Trigonal LiIn2H6 from first principles

This crystal was modelled from LiAg2F6 (P321) by replacing F by H, then replacing Ag by In.

How was it computed?
Structure relaxed by PBEsol in the program VASP. Relaxed separately: the machine-learned potential PET-OMat-S.

Computing times, on virtual CPUs of a shared server
Method | k-points | One run
PBEsol (VASP) | 9×9×8 | 89 s on 1 CPU
PET-OMat-S | n/a | under 1 s on 1 CPU
One run is the wall time to compute the 9-atom cell from scratch, at fixed geometry with those k-points, plus any analysis of its bands, orbitals and charges, which differs between methods.

A machine-learned potential finds that this structure, once disturbed, distorts and gains at least 14 meV per atom. The density of states is a broadened average over interpolated bands, and can be 20% or more from the value at the Fermi level itself.

Where are the atoms?
Trigonal, P321 (No. 150), with a = 4.930 Å, c = 4.932 Å
Li 1a (0, 0, 0)
H 3e (0, 0.6262, 0), 3f (0, 0.3508, 1/2)
In 2d (1/3, 2/3, 0.269)

What does the calculation predict?
Property | Method and value
Formation energy (eV/atom) | PBEsol gives 0.159, PET-OMat-S gives 0.171
Volume per atom (Å³) | PBEsol gives 11.53, PET-OMat-S gives 11.99
Bulk modulus (GPa) | PET-OMat-S gives 30
Density of states at E_F (states/eV per atom) | PBEsol gives 0.15

It has no band gap in PBEsol, and the states at the Fermi level are mainly In s and In p.

What is known of its stability?
At 0 K, PET-OMat-S finds it unstable, with imaginary vibration at the zone centre (down to 134i cm⁻¹). In PBEsol it is unstable against its elements.